Relaxed structures from a DFT study of N on O's site in Dy2O3 (Ia-3)

They can include metastable forms and reference structures, such as a clean host or a free molecule. Learned potentials proposed many of the starting structures, and made any amorphous part.

A periodic cell (Dy64NO95, charge +3, atomic moments summing to 1.5 μB), relaxed in r2SCAN:
160
Lattice="-10.5989 -10.5989 0 -10.5989 0 -10.5989 0 -10.5989 -10.5989" pbc="T T T"
Dy -15.915 -15.9 -21.18
O -12.09 -11.967 -20.151
O -14.852 -14.402 -19.826
O -17.257 -16.95 -19.711
Dy -12.944 -10.609 -18.595
Dy -13.584 -15.9 -18.539
Dy -15.898 -13.249 -18.213
Dy -10.597 -7.95 -18.22
O -17.264 -14.851 -17.394
O -14.531 -11.648 -17.395
O -16.901 -19.688 -17.297
O -14.858 -17.39 -17.274
O -11.666 -12.127 -17.291
O -9.207 -9.531 -17.313
O -19.683 -17.23 -16.987
O -12.11 -9.27 -16.987
O -14.398 -14.526 -16.947
Dy -18.402 -18.805 -16.046
Dy -10.666 -10.734 -16.032
Dy -13.255 -18.212 -15.894
Dy -15.876 -15.879 -15.894
Dy -10.604 -15.891 -15.891
Dy -18.512 -13.573 -15.891
Dy -13.285 -12.926 -15.89
O -17.384 -17.246 -14.869
O -14.408 -9.251 -14.87
N -10.26 -8.372 -14.934
O -14.452 -19.831 -14.847
O -12.094 -14.512 -14.842
O -9.1 -11.86 -14.841
O -11.082 -7.396 -14.831
O -11.647 -17.388 -14.53
O -16.944 -14.395 -14.516
O -14.851 -12.102 -14.516
O -14.532 -16.952 -14.39
O -19.838 -14.885 -14.431
O -9.217 -14.808 -14.397
O -11.957 -11.615 -14.429
O -6.838 -9.494 -14.446
Dy -15.911 -18.536 -13.588
Dy -10.609 -13.248 -13.577
Dy -18.2 -15.882 -13.251
Dy -13.594 -10.615 -13.251
Dy -12.908 -15.901 -13.247
Dy -8.203 -10.706 -13.162
Dy -2.993 -10.599 -13.248
Dy -12.994 -5.191 -13.161
Dy -10.598 -18.548 -12.919
Dy -15.897 -13.249 -12.895
Dy -5.298 -13.249 -12.907
Dy -10.602 -7.944 -12.569
O -11.977 -20.15 -12.104
O -9.218 -16.946 -12.104
O -14.526 -14.853 -12.088
O -6.657 -11.66 -12.092
O -17.268 -11.644 -12.087
O -11.969 -9.576 -12.056
O -9.229 -6.318 -12.056
O -11.64 -14.392 -11.966
O -20.155 -12.107 -11.967
O -14.843 -9.118 -11.976
O -4.273 -9.104 -11.976
O -6.353 -6.781 -11.976
O -9.527 -12.114 -11.949
O -11.668 -3.784 -11.948
O -9.089 -9.232 -11.718
O -12.109 -6.663 -11.708
O -12.092 -17.267 -11.647
O -17.402 -14.522 -11.642
O -6.787 -14.529 -11.643
O -14.393 -11.975 -11.643
O -3.809 -11.968 -11.643
Dy -7.946 -18.221 -10.616
Dy -15.893 -15.886 -10.603
Dy -10.596 -15.91 -10.61
Dy -13.253 -13.598 -10.602
Dy -18.541 -12.9 -10.603
Dy -7.94 -12.943 -10.56
Dy -10.612 -10.662 -10.557
Dy -15.902 -10.611 -10.604
Dy -5.281 -10.597 -10.581
Dy -13.289 -8.322 -10.569
Dy -2.65 -8.277 -10.615
Dy -7.907 -7.578 -10.571
Dy -10.582 -5.235 -10.554
Dy -13.256 -2.956 -10.56
O -9.105 -14.531 -9.553
O -17.385 -9.23 -9.552
O -6.813 -9.23 -9.571
O -14.383 -6.669 -9.571
O -3.811 -6.67 -9.552
O -12.094 -11.978 -9.547
O -9.101 -3.919 -9.545
O -9.545 -17.406 -9.231
O -14.85 -14.406 -9.219
O -16.944 -12.091 -9.218
O -6.343 -12.095 -9.227
O -11.627 -9.108 -9.239
O -1.051 -9.093 -9.23
O -9.568 -6.791 -9.239
O -11.966 -14.872 -9.089
O -9.229 -11.654 -9.095
O -14.512 -9.56 -9.106
O -3.938 -9.547 -9.111
O -6.683 -6.339 -9.107
O -11.966 -4.243 -9.093
O -9.229 -1.025 -9.088
Dy -10.612 -13.246 -8.303
Dy -5.324 -7.955 -8.315
Dy -15.871 -7.942 -8.317
Dy -10.583 -2.652 -8.302
Dy -8.252 -15.889 -7.995
Dy -18.198 -10.61 -7.967
Dy -2.993 -5.292 -7.966
Dy -12.907 -10.604 -7.926
Dy -7.612 -10.597 -7.941
Dy -8.287 -5.295 -7.926
Dy -10.598 -7.949 -7.596
Dy -5.297 -2.651 -7.607
O -14.529 -11.646 -6.77
O -9.225 -9.555 -6.787
O -11.971 -6.344 -6.787
O -6.666 -4.254 -6.769
O -9.532 -14.372 -6.692
O -11.652 -12.122 -6.664
O -6.338 -9.107 -6.675
O -4.292 -6.811 -6.697
O -1.386 -6.373 -6.723
O -9.543 -3.776 -6.663
O -6.798 -11.972 -6.348
O -12.098 -9.237 -6.337
O -9.098 -6.662 -6.337
O -3.796 -3.937 -6.348
O -6.799 -1.364 -6.348
Dy -10.53 -15.77 -5.435
Dy -2.787 -7.691 -5.446
Dy -13.251 -12.924 -5.295
Dy -10.591 -10.607 -5.292
Dy -5.319 -10.617 -5.296
Dy -7.941 -8.285 -5.295
Dy -5.295 -5.28 -5.298
Dy -7.943 -2.976 -5.295
Dy -5.3 -0.021 -5.298
O -9.102 -11.987 -4.243
O -6.743 -6.667 -4.249
O -1.497 -4.041 -4.243
O -9.549 -9.111 -3.931
O -6.328 -3.8 -3.928
O -4.267 -1.5 -3.929
O -11.977 -11.691 -3.798
O -6.663 -9.546 -3.792
O -3.759 -6.405 -3.845
Dy -10.586 -13.251 -2.979
Dy -5.284 -7.961 -2.99
Dy -8.287 -10.597 -2.649
Dy -7.603 -5.3 -2.649
O -3.94 -4.238 -1.493
O -6.322 -6.794 -1.377
O -9.104 -9.232 -1.048
Dy -10.6 -10.588 -0.012

A periodic cell (Dy64NO95, atomic moments summing to 0.7 μB), relaxed in r2SCAN:
160
Lattice="-10.5989 -10.5989 0 -10.5989 0 -10.5989 0 -10.5989 -10.5989" pbc="T T T"
O -12.094 -11.967 -20.156
O -14.856 -14.399 -19.825
O -17.271 -16.943 -19.7
Dy -12.909 -10.6 -18.551
Dy -13.592 -15.897 -18.546
Dy -15.899 -13.245 -18.207
Dy -10.593 -7.951 -18.208
O -17.268 -14.852 -17.393
O -14.528 -11.641 -17.393
O -9.214 -9.548 -17.421
O -16.906 -19.726 -17.289
O -14.855 -17.392 -17.268
O -11.655 -12.112 -17.282
O -19.692 -17.265 -16.956
O -14.401 -14.522 -16.947
O -12.084 -9.237 -16.942
Dy -13.247 -18.206 -15.898
Dy -15.887 -15.887 -15.892
Dy -10.598 -15.897 -15.896
Dy -18.546 -13.592 -15.896
Dy -13.251 -12.909 -15.896
Dy -15.897 -10.601 -15.893
Dy -10.585 -10.634 -15.928
Dy -7.895 -8.263 -15.943
Dy -10.587 -5.314 -15.886
O -14.399 -19.829 -14.852
O -17.367 -17.26 -14.857
O -12.094 -14.529 -14.852
O -9.094 -11.977 -14.851
O -14.401 -9.229 -14.851
O -11.64 -17.397 -14.526
O -16.943 -14.399 -14.522
O -14.853 -12.095 -14.523
N -9.568 -9.027 -14.539
O -11.643 -6.801 -14.505
O -14.517 -16.944 -14.399
O -19.821 -14.856 -14.398
O -9.224 -14.856 -14.4
O -11.968 -11.654 -14.41
O -6.666 -9.554 -14.409
Dy -15.893 -18.546 -13.591
Dy -10.596 -13.249 -13.59
Dy -8.28 -10.597 -13.252
Dy -18.205 -15.906 -13.248
Dy -12.901 -15.9 -13.246
Dy -13.577 -10.597 -13.249
Dy -2.99 -10.601 -13.247
Dy -12.913 -5.291 -13.242
Dy -10.597 -18.55 -12.906
Dy -15.895 -13.249 -12.904
Dy -5.302 -13.249 -12.907
Dy -10.619 -7.914 -12.836
O -11.969 -20.155 -12.095
O -9.224 -16.944 -12.096
O -14.522 -14.855 -12.093
O -17.268 -11.646 -12.094
O -6.687 -11.632 -12.11
O -11.987 -9.553 -12.061
O -9.223 -6.314 -12.056
O -11.64 -14.401 -11.969
O -20.15 -12.097 -11.97
O -9.552 -12.089 -11.973
O -14.856 -9.105 -11.968
O -4.252 -9.103 -11.97
O -6.341 -6.798 -11.969
O -11.647 -3.793 -11.966
O -9.101 -9.221 -11.65
O -12.092 -17.272 -11.642
O -17.39 -14.53 -11.643
O -6.798 -14.521 -11.643
O -14.394 -11.973 -11.645
O -3.813 -11.968 -11.642
O -12.126 -6.641 -11.611
Dy -7.947 -18.206 -10.599
Dy -15.892 -15.9 -10.597
Dy -10.596 -15.9 -10.599
Dy -5.301 -15.895 -10.596
Dy -13.246 -13.594 -10.595
Dy -18.544 -12.91 -10.599
Dy -7.955 -12.903 -10.598
Dy -21.193 -10.599 -10.597
Dy -15.893 -10.604 -10.601
Dy -10.601 -10.602 -10.596
Dy -5.303 -10.591 -10.6
Dy -13.258 -8.293 -10.586
Dy -2.647 -8.292 -10.599
Dy -7.945 -7.599 -10.592
Dy -10.603 -5.283 -10.582
Dy -13.253 -2.986 -10.596
O -9.103 -14.522 -9.555
O -17.389 -9.229 -9.56
O -6.797 -9.225 -9.552
O -3.799 -6.675 -9.55
O -12.092 -11.974 -9.55
O -14.409 -6.668 -9.548
O -9.098 -3.925 -9.545
O -9.552 -17.393 -9.229
O -14.848 -14.408 -9.223
O -16.936 -12.103 -9.229
O -6.345 -12.092 -9.232
O -11.64 -9.104 -9.219
O -1.045 -9.103 -9.227
O -9.555 -6.794 -9.219
O -11.967 -14.858 -9.099
O -9.227 -11.644 -9.099
O -14.523 -9.56 -9.1
O -3.93 -9.556 -9.105
O -6.668 -6.343 -9.099
O -11.976 -4.244 -9.094
O -9.222 -1.048 -9.104
Dy -10.598 -13.251 -8.286
Dy -15.891 -7.949 -8.298
Dy -5.297 -7.95 -8.287
Dy -10.597 -2.65 -8.293
Dy -8.29 -15.892 -7.953
Dy -18.195 -10.606 -7.956
Dy -12.902 -10.601 -7.944
Dy -7.607 -10.598 -7.947
Dy -8.289 -5.301 -7.943
Dy -2.984 -5.306 -7.943
Dy -10.597 -7.95 -7.602
Dy -5.294 -2.657 -7.605
O -14.519 -11.654 -6.794
O -9.225 -9.556 -6.792
O -11.97 -6.344 -6.795
O -1.366 -6.349 -6.784
O -6.666 -4.262 -6.792
O -9.555 -14.406 -6.666
O -11.639 -12.096 -6.668
O -6.343 -9.103 -6.669
O -4.246 -6.805 -6.666
O -9.55 -3.801 -6.669
O -6.796 -11.971 -6.345
O -12.093 -9.228 -6.339
O -9.101 -6.672 -6.338
O -3.798 -3.934 -6.341
O -6.791 -1.38 -6.344
Dy -13.241 -12.913 -5.298
Dy -10.596 -10.601 -5.295
Dy -7.947 -8.293 -5.296
Dy -2.638 -7.616 -5.29
Dy -5.292 -5.307 -5.297
Dy -7.942 -2.999 -5.297
Dy -5.29 -0.011 -5.3
O -9.1 -11.972 -4.252
O -6.792 -6.674 -4.252
O -1.489 -3.934 -4.253
O -9.552 -9.105 -3.924
O -6.338 -3.808 -3.925
O -4.248 -1.504 -3.925
O -11.969 -11.647 -3.8
O -6.671 -9.555 -3.8
O -3.923 -6.348 -3.799
Dy -10.595 -13.251 -2.99
Dy -5.297 -7.952 -2.988
Dy -8.288 -10.601 -2.647
Dy -7.604 -5.301 -2.649
O -3.932 -4.248 -1.497
O -6.341 -6.793 -1.371
O -9.1 -9.227 -1.044

A periodic cell (Dy64NO95, charge +2, atomic moments summing to 0.8 μB), relaxed in r2SCAN:
160
Lattice="-10.5989 -10.5989 0 -10.5989 0 -10.5989 0 -10.5989 -10.5989" pbc="T T T"
O -12.086 -11.965 -20.16
O -14.857 -14.398 -19.824
O -17.263 -16.949 -19.718
Dy -12.94 -10.603 -18.598
Dy -13.589 -15.895 -18.537
Dy -15.9 -13.246 -18.207
Dy -10.597 -7.953 -18.232
O -17.27 -14.848 -17.401
O -14.531 -11.643 -17.4
O -9.216 -9.562 -17.406
O -16.939 -19.682 -17.285
O -14.858 -17.391 -17.272
O -11.652 -12.086 -17.284
O -19.67 -17.242 -17.019
O -12.135 -9.251 -17.024
O -14.404 -14.523 -16.941
Dy -10.66 -10.637 -16.004
Dy -7.902 -8.233 -16.012
Dy -13.258 -18.207 -15.892
Dy -15.894 -15.889 -15.9
Dy -10.604 -15.883 -15.891
Dy -18.526 -13.584 -15.895
Dy -13.269 -12.907 -15.899
Dy -15.907 -10.608 -15.895
Dy -5.316 -10.609 -15.901
O -14.452 -19.828 -14.853
O -17.406 -17.259 -14.877
O -14.396 -9.241 -14.869
O -12.095 -14.507 -14.85
O -9.103 -11.844 -14.847
N -10.181 -8.443 -14.835
O -11.094 -7.396 -14.781
O -11.648 -17.383 -14.531
O -16.946 -14.399 -14.521
O -14.849 -12.097 -14.522
O -14.54 -16.948 -14.394
O -19.83 -14.881 -14.419
O -9.219 -14.799 -14.398
O -11.965 -11.612 -14.429
O -6.822 -9.51 -14.437
Dy -15.925 -18.541 -13.599
Dy -10.612 -13.228 -13.587
Dy -12.912 -15.893 -13.254
Dy -3 -10.599 -13.254
Dy -18.205 -15.893 -13.247
Dy -8.227 -10.674 -13.159
Dy -13.587 -10.605 -13.247
Dy -12.987 -5.205 -13.157
Dy -10.6 -18.546 -12.923
Dy -15.896 -13.249 -12.904
Dy -5.305 -13.242 -12.906
Dy -10.595 -7.949 -12.623
O -11.978 -20.149 -12.116
O -9.22 -16.943 -12.116
O -14.527 -14.852 -12.091
O -6.671 -11.652 -12.093
O -17.268 -11.645 -12.096
O -11.645 -14.386 -11.978
O -20.151 -12.106 -11.98
O -11.977 -9.581 -12.033
O -14.848 -9.11 -11.973
O -4.276 -9.104 -11.984
O -6.349 -6.788 -11.973
O -9.222 -6.309 -12.035
O -9.54 -12.109 -11.946
O -11.666 -3.777 -11.946
O -12.095 -17.262 -11.656
O -9.078 -9.241 -11.67
O -12.135 -6.644 -11.689
O -17.396 -14.526 -11.646
O -6.792 -14.524 -11.642
O -14.395 -11.973 -11.646
O -3.814 -11.964 -11.642
Dy -7.947 -18.217 -10.623
Dy -15.892 -15.888 -10.602
Dy -10.599 -15.903 -10.619
Dy -5.315 -15.899 -10.582
Dy -13.253 -13.594 -10.602
Dy -18.542 -12.905 -10.608
Dy -7.948 -12.933 -10.563
Dy -15.9 -10.61 -10.605
Dy -5.292 -10.588 -10.585
Dy -13.283 -8.311 -10.569
Dy -2.653 -8.277 -10.623
Dy -7.917 -7.578 -10.565
Dy -10.593 -5.248 -10.553
Dy -13.256 -2.955 -10.561
Dy -10.612 -10.645 -10.548
O -9.113 -14.526 -9.557
O -17.386 -9.227 -9.564
O -6.806 -9.225 -9.555
O -14.396 -6.665 -9.558
O -3.807 -6.67 -9.555
O -12.099 -11.979 -9.535
O -9.102 -3.918 -9.541
O -9.55 -17.4 -9.252
O -1.051 -9.093 -9.254
O -14.85 -14.405 -9.223
O -16.938 -12.101 -9.231
O -6.345 -12.092 -9.226
O -11.637 -9.103 -9.218
O -9.566 -6.787 -9.219
O -11.969 -14.868 -9.105
O -9.231 -11.66 -9.08
O -14.523 -9.558 -9.098
O -3.939 -9.544 -9.121
O -6.675 -6.335 -9.095
O -11.971 -4.232 -9.083
O -9.223 -1.036 -9.116
Dy -10.616 -13.258 -8.289
Dy -5.31 -7.951 -8.301
Dy -15.889 -7.944 -8.304
Dy -10.583 -2.636 -8.294
Dy -8.262 -15.89 -7.997
Dy -18.202 -10.606 -7.977
Dy -2.988 -5.297 -7.963
Dy -12.913 -10.601 -7.923
Dy -7.611 -10.596 -7.937
Dy -8.287 -5.291 -7.925
Dy -10.6 -7.946 -7.589
Dy -5.298 -2.65 -7.61
O -14.532 -11.647 -6.769
O -9.226 -9.553 -6.783
O -1.375 -6.353 -6.759
O -11.973 -6.339 -6.784
O -6.666 -4.25 -6.768
O -9.55 -14.405 -6.677
O -11.654 -12.117 -6.659
O -6.34 -9.103 -6.67
O -4.261 -6.816 -6.68
O -9.544 -3.775 -6.662
O -3.797 -3.935 -6.351
O -6.799 -1.365 -6.356
O -6.798 -11.97 -6.341
O -12.1 -9.234 -6.327
O -9.099 -6.659 -6.328
Dy -10.526 -15.849 -5.392
Dy -2.711 -7.673 -5.404
Dy -13.252 -12.928 -5.295
Dy -10.596 -10.608 -5.291
Dy -7.942 -8.285 -5.293
Dy -5.286 -5.287 -5.3
Dy -7.946 -2.965 -5.296
O -9.104 -11.985 -4.25
O -6.748 -6.665 -4.252
O -1.492 -4.048 -4.247
O -9.55 -9.109 -3.932
O -6.329 -3.798 -3.93
O -4.271 -1.498 -3.93
O -11.98 -11.692 -3.798
O -6.66 -9.544 -3.794
O -3.779 -6.389 -3.833
Dy -10.588 -13.261 -2.986
Dy -5.277 -7.955 -2.994
Dy -8.286 -10.6 -2.654
Dy -7.602 -5.293 -2.655
O -3.94 -4.232 -1.492
O -6.325 -6.787 -1.383
O -9.103 -9.23 -1.057
Dy -10.598 -10.591 -0.02

A periodic cell (Dy32NO47, charge +3, net moment 2 μB), relaxed in HSE06:
80
Lattice="0 0 -10.5989 0 10.5989 0 10.5989 0 0" pbc="T T T"
Dy 7.903 2.298 -10.583
Dy 2.685 3.009 -10.586
Dy 5.281 5.315 -10.582
Dy 0.008 5.354 -10.564
Dy 7.928 7.64 -10.561
Dy 2.661 8.269 -10.562
Dy 5.308 10.594 -10.583
Dy 10.583 10.556 -10.566
O 3.785 1.369 -9.568
O 6.803 3.939 -9.568
O 1.491 6.68 -9.543
O 9.099 9.229 -9.545
O 9.558 1.508 -9.241
O 1.032 3.8 -9.242
O 6.339 6.798 -9.216
O 4.251 9.109 -9.216
O 6.667 1.049 -9.11
O 3.922 4.259 -9.112
O 9.229 6.34 -9.076
O 1.361 9.57 -9.076
Dy 5.294 2.655 -8.341
Dy 10.594 7.954 -8.313
Dy 2.985 -0.001 -7.955
Dy 2.344 5.32 -7.97
Dy 7.607 5.307 -7.955
Dy 8.246 10.585 -7.97
Dy 10.596 2.653 -7.606
Dy 5.295 7.953 -7.606
O 3.934 6.351 -6.766
O 6.657 9.554 -6.766
O 1.39 1.073 -6.701
O 4.3 1.51 -6.697
O 6.291 3.795 -6.696
O 9.203 4.232 -6.71
O 1.066 6.859 -6.678
O 9.522 9.048 -6.679
O 9.079 1.323 -6.376
O 1.511 3.983 -6.375
O 6.808 6.665 -6.349
O 3.784 9.24 -6.349
Dy 2.799 2.407 -5.441
Dy 7.795 2.901 -5.44
Dy 0.052 5.447 -5.429
Dy 10.537 10.456 -5.429
Dy 5.325 5.342 -5.287
Dy 2.682 7.643 -5.281
Dy 7.908 8.262 -5.282
Dy 5.268 10.562 -5.286
O 6.736 1.345 -4.261
N 0.337 2.23 -4.337
O 3.855 3.962 -4.26
O 10.128 3.195 -4.247
O 9.092 6.576 -4.227
O 1.497 9.328 -4.228
O 4.262 6.812 -3.917
O 6.33 9.093 -3.916
O 3.766 1.12 -3.832
O 6.824 4.188 -3.83
O 1.356 6.362 -3.823
O 9.235 9.541 -3.821
Dy 5.296 2.654 -2.985
Dy 10.595 7.951 -2.963
Dy 7.6 10.589 -2.65
Dy 2.991 5.319 -2.65
Dy 8.19 5.408 -2.559
Dy 2.398 10.499 -2.562
Dy 5.294 7.955 -2.296
Dy 10.591 2.659 -1.98
O 9.22 1.028 -1.468
O 1.369 4.284 -1.468
O 6.651 6.364 -1.486
O 3.937 9.546 -1.485
O 6.329 1.489 -1.378
O 4.26 3.82 -1.379
O 9.526 6.831 -1.343
O 1.061 9.077 -1.344
O 1.504 1.365 -1.117
O 9.084 3.946 -1.108
O 3.795 6.677 -1.04
O 6.794 9.231 -1.041

A periodic cell (Dy32NO47, charge +2, net moment 1 μB), relaxed in HSE06:
80
Lattice="0 0 -10.5989 0 10.5989 0 10.5989 0 0" pbc="T T T"
Dy 5.301 0 -10.59
Dy 7.912 2.308 -10.593
Dy 2.677 3.007 -10.588
Dy 5.288 5.311 -10.584
Dy 10.595 5.342 -10.575
Dy 7.933 7.642 -10.565
Dy 2.654 8.267 -10.571
Dy 10.59 10.565 -10.568
O 3.796 1.374 -9.564
O 6.797 3.938 -9.557
O 1.482 6.679 -9.547
O 9.105 9.227 -9.544
O 9.553 1.508 -9.246
O 1.032 3.806 -9.244
O 6.341 6.798 -9.218
O 4.257 9.099 -9.229
O 6.66 1.05 -9.116
O 3.928 4.26 -9.111
O 9.225 6.353 -9.082
O 1.368 9.548 -9.09
Dy 5.295 2.653 -8.312
Dy 10.595 7.956 -8.286
Dy 2.986 -0.001 -7.96
Dy 2.337 5.321 -7.974
Dy 8.249 10.59 -7.971
Dy 7.613 5.304 -7.948
Dy 10.594 2.651 -7.612
Dy 5.295 7.952 -7.605
O 1.377 1.04 -6.792
O 3.929 6.354 -6.769
O 6.658 9.553 -6.771
O 4.259 1.519 -6.68
O 6.329 3.784 -6.676
O 9.219 4.254 -6.741
O 1.05 6.82 -6.659
O 9.536 9.092 -6.667
O 9.053 1.344 -6.402
O 1.528 3.97 -6.4
O 6.8 6.665 -6.347
O 3.791 9.239 -6.35
Dy 2.696 2.372 -5.398
Dy 7.876 2.929 -5.392
Dy 0.062 5.367 -5.378
Dy 10.54 10.556 -5.39
Dy 5.316 5.322 -5.293
Dy 2.667 7.647 -5.285
Dy 7.925 8.268 -5.288
Dy 5.267 10.584 -5.292
O 6.755 1.358 -4.266
O 3.828 3.946 -4.27
N 0.412 2.161 -4.249
O 10.119 3.196 -4.197
O 9.103 6.572 -4.241
O 1.491 9.342 -4.241
O 4.26 6.809 -3.924
O 6.33 9.099 -3.924
O 3.791 1.101 -3.823
O 6.795 4.205 -3.82
O 1.368 6.371 -3.813
O 9.224 9.542 -3.821
Dy 5.291 2.652 -2.999
Dy 10.592 7.959 -2.981
Dy 2.99 5.313 -2.65
Dy 7.603 10.592 -2.651
Dy 8.201 5.396 -2.57
Dy 2.375 10.528 -2.569
Dy 5.292 7.957 -2.304
Dy 0 2.651 -2.04
O 9.214 1.021 -1.459
O 1.376 4.29 -1.46
O 6.657 6.367 -1.49
O 3.925 9.548 -1.497
O 6.327 1.492 -1.385
O 4.264 3.818 -1.382
O 9.526 6.837 -1.354
O 1.058 9.079 -1.357
O 1.518 1.356 -1.085
O 9.059 3.962 -1.107
O 3.8 6.673 -1.045
O 6.789 9.235 -1.044

A periodic cell (Dy32NO47, charge +1, net moment 2 μB), relaxed in HSE06:
80
Lattice="0 0 -10.5989 0 10.5989 0 10.5989 0 0" pbc="T T T"
Dy 7.932 2.293 -10.583
Dy 0.004 5.316 -10.577
Dy 2.653 8.278 -10.587
Dy 5.302 10.594 -10.595
O 3.782 1.364 -9.571
O 6.802 3.928 -9.562
O 1.497 6.675 -9.553
O 9.107 9.23 -9.573
O 9.565 1.493 -9.228
O 1.042 3.79 -9.23
O 6.343 6.792 -9.232
O 4.25 9.1 -9.227
O 6.667 1.038 -9.11
O 3.923 4.252 -9.113
O 9.225 6.346 -9.097
O 1.365 9.568 -9.094
Dy 5.307 2.658 -8.318
Dy 0 7.938 -8.306
Dy 2.316 5.307 -7.958
Dy 7.612 5.29 -7.951
Dy 2.993 10.589 -7.95
Dy 8.272 10.589 -7.972
Dy 0.006 2.641 -7.597
Dy 5.297 7.941 -7.616
O 9.234 4.238 -6.792
O 3.929 6.34 -6.792
O 6.668 9.543 -6.8
O 1.39 1.049 -6.717
O 4.306 1.48 -6.711
O 6.339 3.791 -6.673
O 1.043 6.809 -6.671
O 9.524 9.062 -6.691
O 9.099 1.338 -6.353
O 1.517 3.94 -6.362
O 6.801 6.663 -6.354
O 3.801 9.226 -6.348
Dy 2.793 2.391 -5.403
Dy 10.536 10.48 -5.383
Dy 7.948 2.971 -5.305
Dy 0.011 5.301 -5.303
Dy 5.322 5.314 -5.295
Dy 2.658 7.611 -5.303
Dy 7.921 8.264 -5.295
Dy 5.306 10.581 -5.304
O 6.788 1.362 -4.253
O 3.831 3.955 -4.255
O 9.1 6.655 -4.256
O 1.502 9.28 -4.256
N 0.991 1.625 -4.031
O 9.589 3.763 -3.925
O 4.257 6.805 -3.928
O 6.338 9.091 -3.927
O 3.89 1.067 -3.833
O 6.692 4.244 -3.803
O 1.372 6.363 -3.804
O 9.221 9.536 -3.813
Dy 5.305 2.652 -2.988
Dy 10.598 7.945 -2.981
Dy 8.286 5.31 -2.654
Dy 7.605 10.595 -2.65
Dy 2.987 5.309 -2.649
Dy 2.372 10.545 -2.62
Dy 5.308 7.934 -2.308
Dy 10.518 2.718 -2.212
O 9.209 1.046 -1.48
O 1.357 4.28 -1.484
O 6.676 6.336 -1.507
O 3.929 9.548 -1.503
O 6.333 1.493 -1.37
O 4.248 3.803 -1.379
O 9.555 6.799 -1.37
O 1.062 9.093 -1.367
O 1.493 1.384 -1.156
O 9.091 3.932 -1.029
O 3.802 6.672 -1.043
O 6.793 9.224 -1.045
Dy 2.649 2.993 -0.014
Dy 5.3 5.297 -0.005
Dy 7.944 7.606 -0.001
Dy 0 10.595 -0.009

A periodic cell (Dy32NO47, net moment 1 μB), relaxed in HSE06:
80
Lattice="0 0 -10.5989 0 10.5989 0 10.5989 0 0" pbc="T T T"
Dy 7.931 2.312 -10.597
Dy 10.586 5.32 -10.591
O 3.793 1.376 -9.566
O 6.785 3.935 -9.554
O 1.492 6.682 -9.558
O 9.095 9.236 -9.564
O 9.544 1.504 -9.231
O 1.034 3.811 -9.233
O 6.336 6.799 -9.234
O 4.251 9.1 -9.244
O 6.66 1.043 -9.111
O 3.918 4.26 -9.106
O 9.216 6.357 -9.097
O 1.364 9.558 -9.11
Dy 5.299 2.656 -8.303
Dy 10.592 7.952 -8.296
Dy 8.28 0.003 -7.955
Dy 2.302 5.31 -7.956
Dy 7.604 5.302 -7.951
Dy 2.99 10.597 -7.963
Dy 10.594 2.652 -7.618
Dy 5.292 7.951 -7.617
O 1.374 1.056 -6.824
O 9.223 4.254 -6.795
O 3.925 6.344 -6.802
O 6.664 9.553 -6.805
O 4.283 1.478 -6.698
O 6.339 3.8 -6.673
O 1.037 6.803 -6.671
O 9.533 9.085 -6.69
O 1.496 3.937 -6.359
O 6.793 6.674 -6.355
O 3.794 9.226 -6.352
O 9.104 1.366 -6.347
Dy 2.7 2.341 -5.356
Dy 7.949 2.988 -5.299
Dy 5.306 5.309 -5.303
Dy 10.597 5.297 -5.298
Dy 2.648 7.608 -5.304
Dy 7.941 8.286 -5.305
Dy 0.004 10.562 -5.34
Dy 5.298 10.593 -5.305
O 6.793 1.37 -4.26
O 3.817 3.943 -4.266
O 9.097 6.668 -4.26
O 1.499 9.23 -4.259
N 1.02 1.577 -3.951
O 9.553 3.796 -3.919
O 4.252 6.802 -3.933
O 6.341 9.098 -3.933
O 3.921 1.052 -3.818
O 6.671 4.257 -3.805
O 1.367 6.345 -3.807
O 9.224 9.548 -3.817
Dy 5.296 2.652 -2.998
Dy 10.595 7.953 -2.996
Dy 2.316 0.006 -2.657
Dy 7.61 0.003 -2.658
Dy 2.984 5.298 -2.656
Dy 8.277 5.31 -2.652
Dy 5.29 7.955 -2.316
Dy 10.567 2.69 -2.242
O 9.203 1.05 -1.478
O 1.364 4.29 -1.474
O 6.66 6.353 -1.506
O 3.907 9.568 -1.52
O 6.332 1.501 -1.378
O 4.249 3.805 -1.378
O 9.543 6.814 -1.373
O 1.037 9.111 -1.378
O 1.49 1.382 -1.064
O 3.794 6.676 -1.052
O 6.785 9.234 -1.052
O 9.06 3.965 -1.018
Dy 5.29 0.007 -0.011
Dy 10.59 0.006 -0.006
Dy 2.644 3.001 -0.004
Dy 5.292 5.306 -0.005
Dy 7.936 7.618 -0.002
Dy 2.64 8.294 -0.011
